Relaxed structures: ZrIBr2

In ZrIBr2, one Br atom in 16 (site 1 of 3) was replaced by S, Se or Te. All runs used one cell of 32 atoms, in which the atoms and the lattice relaxed.

S substituting for Br (site 1 of 3) in ZrIBr2 (Amm2), 1 in 16, relaxed in r2SCAN+D3(BJ):
{"group": "Amm2", "cell": {"a": 12.445, "b": 12.671, "c": 13.779}, "sites": [["Br", "2a", 0, 0, 0.6606], ["Br", "2b", 0.5, 0, 0.4083], ["Br", "2b", 0.5, 0, 0.9087], ["Br", "4d", 0, 0.2478, 0.346], ["Br", "4e", 0.5, 0.2499, 0.5919], ["Br", "8f", 0.1525, 0.2484, 0.5846], ["Br", "8f", 0.3507, 0.2499, 0.332], ["I", "4c", 0.1652, 0, 0.9092], ["I", "4c", 0.1678, 0, 0.4136], ["I", "4c", 0.3301, 0, 0.1625], ["I", "4c", 0.3313, 0, 0.6621], ["S", "2a", 0, 0, 0.1475], ["Zr", "4d", 0, 0.12, 0.0093], ["Zr", "4d", 0, 0.1252, 0.5021], ["Zr", "4e", 0.5, 0.1218, 0.2487], ["Zr", "4e", 0.5, 0.1221, 0.7494]]}

S substituting for Br (site 1 of 3) in ZrIBr2 (Amm2), 1 in 16, relaxed in rVV10:
{"group": "Amm2", "cell": {"a": 12.32, "b": 12.76, "c": 13.629}, "sites": [["Br", "2a", 0, 0, 0.6639], ["Br", "2b", 0.5, 0, 0.4113], ["Br", "2b", 0.5, 0, 0.9117], ["Br", "4d", 0, 0.2485, 0.3422], ["Br", "4e", 0.5, 0.25, 0.0869], ["Br", "8f", 0.1569, 0.2482, 0.5866], ["Br", "8f", 0.3461, 0.2499, 0.3349], ["I", "4c", 0.1685, 0, 0.9077], ["I", "4c", 0.1705, 0, 0.4106], ["I", "4c", 0.3279, 0, 0.1602], ["I", "4c", 0.3292, 0, 0.6595], ["S", "2a", 0, 0, 0.152], ["Zr", "4d", 0, 0.1201, 0.0106], ["Zr", "4d", 0, 0.1257, 0.502], ["Zr", "4e", 0.5, 0.1246, 0.2488], ["Zr", "4e", 0.5, 0.125, 0.7495]]}

S substituting for Br (site 1 of 3) in ZrIBr2 (Amm2), 1 in 16, relaxed in r2SCAN+rVV10:
{"group": "Amm2", "cell": {"a": 12.367, "b": 12.658, "c": 13.72}, "sites": [["Br", "2a", 0, 0, 0.6613], ["Br", "2b", 0.5, 0, 0.409], ["Br", "2b", 0.5, 0, 0.9093], ["Br", "4d", 0, 0.248, 0.3453], ["Br", "4e", 0.5, 0.2499, 0.591], ["Br", "8f", 0.1537, 0.2483, 0.5849], ["Br", "8f", 0.3496, 0.2499, 0.3324], ["I", "4c", 0.1661, 0, 0.9089], ["I", "4c", 0.1686, 0, 0.413], ["I", "4c", 0.3293, 0, 0.162], ["I", "4c", 0.3304, 0, 0.6616], ["S", "2a", 0, 0, 0.1486], ["Zr", "4d", 0, 0.1201, 0.0096], ["Zr", "4d", 0, 0.1253, 0.5022], ["Zr", "4e", 0.5, 0.1221, 0.2488], ["Zr", "4e", 0.5, 0.1223, 0.7494]]}

Se substituting for Br (site 1 of 3) in ZrIBr2 (Amm2), 1 in 16, relaxed in r2SCAN+D3(BJ):
{"group": "Amm2", "cell": {"a": 12.431, "b": 12.684, "c": 13.824}, "sites": [["Br", "2a", 0, 0, 0.6596], ["Br", "2b", 0.5, 0, 0.4077], ["Br", "2b", 0.5, 0, 0.9081], ["Br", "4d", 0, 0.2478, 0.3459], ["Br", "4e", 0.5, 0.2499, 0.5923], ["Br", "8f", 0.1531, 0.2475, 0.5832], ["Br", "8f", 0.3506, 0.2499, 0.3315], ["I", "4c", 0.1649, 0, 0.9095], ["I", "4c", 0.1682, 0, 0.4137], ["I", "4c", 0.3302, 0, 0.1624], ["I", "4c", 0.3311, 0, 0.6623], ["Se", "2a", 0, 0, 0.1574], ["Zr", "4d", 0, 0.1211, 0.0089], ["Zr", "4d", 0, 0.1252, 0.5016], ["Zr", "4e", 0.5, 0.1218, 0.2487], ["Zr", "4e", 0.5, 0.122, 0.7493]]}

Se substituting for Br (site 1 of 3) in ZrIBr2 (Amm2), 1 in 16, relaxed in rVV10:
{"group": "Amm2", "cell": {"a": 12.304, "b": 12.775, "c": 13.682}, "sites": [["Br", "2a", 0, 0, 0.6631], ["Br", "2b", 0.5, 0, 0.4107], ["Br", "2b", 0.5, 0, 0.911], ["Br", "4d", 0, 0.2481, 0.3421], ["Br", "4e", 0.5, 0.2499, 0.5875], ["Br", "8f", 0.1575, 0.2475, 0.5851], ["Br", "8f", 0.3459, 0.2499, 0.3344], ["I", "4c", 0.1682, 0, 0.9078], ["I", "4c", 0.1712, 0, 0.4112], ["I", "4c", 0.328, 0, 0.16], ["I", "4c", 0.329, 0, 0.6599], ["Se", "2a", 0, 0, 0.1621], ["Zr", "4d", 0, 0.1211, 0.0097], ["Zr", "4d", 0, 0.1257, 0.5017], ["Zr", "4e", 0.5, 0.1245, 0.2487], ["Zr", "4e", 0.5, 0.1249, 0.7494]]}

Se substituting for Br (site 1 of 3) in ZrIBr2 (Amm2), 1 in 16, relaxed in r2SCAN+rVV10:
{"group": "Amm2", "cell": {"a": 12.357, "b": 12.671, "c": 13.764}, "sites": [["Br", "2a", 0, 0, 0.6603], ["Br", "2b", 0.5, 0, 0.4084], ["Br", "2b", 0.5, 0, 0.9088], ["Br", "4d", 0, 0.248, 0.3452], ["Br", "4e", 0.5, 0.2499, 0.5915], ["Br", "8f", 0.1542, 0.2475, 0.5836], ["Br", "8f", 0.3495, 0.2499, 0.3319], ["I", "4c", 0.1658, 0, 0.9092], ["I", "4c", 0.169, 0, 0.4131], ["I", "4c", 0.3294, 0, 0.1619], ["I", "4c", 0.3303, 0, 0.6618], ["Se", "2a", 0, 0, 0.1584], ["Zr", "4d", 0, 0.1213, 0.0091], ["Zr", "4d", 0, 0.1253, 0.5017], ["Zr", "4e", 0.5, 0.122, 0.2487], ["Zr", "4e", 0.5, 0.1223, 0.7493]]}

Te substituting for Br (site 1 of 3) in ZrIBr2 (Amm2), 1 in 16, relaxed in r2SCAN+D3(BJ):
{"group": "Amm2", "cell": {"a": 12.395, "b": 12.712, "c": 14.015}, "sites": [["Br", "2a", 0, 0, 0.6572], ["Br", "2b", 0.5, 0, 0.4057], ["Br", "2b", 0.5, 0, 0.9061], ["Br", "4d", 0, 0.247, 0.3468], ["Br", "4e", 0.5, 0.2497, 0.5946], ["Br", "8f", 0.1541, 0.2464, 0.5802], ["Br", "8f", 0.3502, 0.2499, 0.3303], ["I", "4c", 0.1647, 0, 0.9099], ["I", "4c", 0.1699, 0, 0.416], ["I", "4c", 0.3305, 0, 0.1626], ["I", "4c", 0.3307, 0, 0.6635], ["Te", "2a", 0, 0, 0.1705], ["Zr", "4d", 0, 0.1227, 0.0071], ["Zr", "4d", 0, 0.125, 0.5011], ["Zr", "4e", 0.5, 0.1216, 0.2488], ["Zr", "4e", 0.5, 0.1219, 0.7494]]}

Te substituting for Br (site 1 of 3) in ZrIBr2 (Amm2), 1 in 16, relaxed in rVV10:
{"group": "Amm2", "cell": {"a": 12.266, "b": 12.802, "c": 13.867}, "sites": [["Br", "2a", 0, 0, 0.6614], ["Br", "2b", 0.5, 0, 0.4088], ["Br", "2b", 0.5, 0, 0.9092], ["Br", "4d", 0, 0.2467, 0.3428], ["Br", "4e", 0.5, 0.2497, 0.5897], ["Br", "8f", 0.1585, 0.2468, 0.5821], ["Br", "8f", 0.3456, 0.2498, 0.3332], ["I", "4c", 0.1682, 0, 0.9075], ["I", "4c", 0.1733, 0, 0.4146], ["I", "4c", 0.3282, 0, 0.1601], ["I", "4c", 0.3285, 0, 0.6613], ["Te", "2a", 0, 0, 0.1743], ["Zr", "4d", 0, 0.1226, 0.007], ["Zr", "4d", 0, 0.1256, 0.5017], ["Zr", "4e", 0.5, 0.1243, 0.2488], ["Zr", "4e", 0.5, 0.1247, 0.7495]]}

Te substituting for Br (site 1 of 3) in ZrIBr2 (Amm2), 1 in 16, relaxed in r2SCAN+rVV10:
{"group": "Amm2", "cell": {"a": 12.322, "b": 12.699, "c": 13.952}, "sites": [["Br", "2a", 0, 0, 0.6581], ["Br", "2b", 0.5, 0, 0.4064], ["Br", "2b", 0.5, 0, 0.9068], ["Br", "4d", 0, 0.2471, 0.346], ["Br", "4e", 0.5, 0.2497, 0.5937], ["Br", "8f", 0.1553, 0.2464, 0.5806], ["Br", "8f", 0.3491, 0.2499, 0.3307], ["I", "4c", 0.1656, 0, 0.9095], ["I", "4c", 0.1707, 0, 0.4156], ["I", "4c", 0.3297, 0, 0.1622], ["I", "4c", 0.3299, 0, 0.6631], ["Te", "2a", 0, 0, 0.1713], ["Zr", "4d", 0, 0.1229, 0.0071], ["Zr", "4d", 0, 0.1251, 0.5012], ["Zr", "4e", 0.5, 0.1219, 0.2488], ["Zr", "4e", 0.5, 0.1221, 0.7494]]}
